Relaxed structures: Ga2GeO5

In Ga2GeO5, every O atom was replaced by S or Se. Each began in the structure of Ga2GeO5, and the atoms and the lattice relaxed within its symmetry.

Ga2GeO5 (Cmcm), relaxed in r2SCAN (VASP):
{"group": "Cmcm", "cell": {"a": 3.664, "b": 9.784, "c": 9.606}, "sites": [["Ga", "8f", 0, 0.1334, 0.5678], ["Ge", "4c", 0, 0.1849, 0.25], ["O", "4c", 0, 0.2565, 0.75], ["O", "8f", 0, 0.0546, 0.1158], ["O", "8f", 0, 0.3106, 0.0888]]}

Ga2GeO5 (Cmcm), relaxed in PBEsol (VASP):
{"group": "Cmcm", "cell": {"a": 3.675, "b": 9.799, "c": 9.61}, "sites": [["Ga", "8f", 0, 0.134, 0.5674], ["Ge", "4c", 0, 0.1843, 0.25], ["O", "4c", 0, 0.2556, 0.75], ["O", "8f", 0, 0.054, 0.1155], ["O", "8f", 0, 0.3097, 0.0883]]}

Ga2GeS5 (Cmcm), unstable to distortion according to a learned potential, relaxed in PBEsol (VASP):
{"group": "Cmcm", "cell": {"a": 5.192, "b": 14.521, "c": 10.349}, "sites": [["Ga", "8f", 0, 0.1911, 0.5549], ["Ge", "4c", 0, 0.1903, 0.25], ["S", "4c", 0, 0.2688, 0.75], ["S", "8f", 0, 0.0796, 0.0925], ["S", "8f", 0, 0.313, 0.0892]]}

Ga2GeSe5 (Cmcm), unstable to distortion according to a learned potential, relaxed in PBEsol (VASP):
{"group": "Cmcm", "cell": {"a": 5.687, "b": 13.547, "c": 10.966}, "sites": [["Ga", "8f", 0, 0.1939, 0.5882], ["Ge", "4c", 0, 0.174, 0.25], ["Se", "4c", 0, 0.3149, 0.75], ["Se", "8f", 0, 0.0196, 0.6235], ["Se", "8f", 0, 0.3029, 0.0845]]}
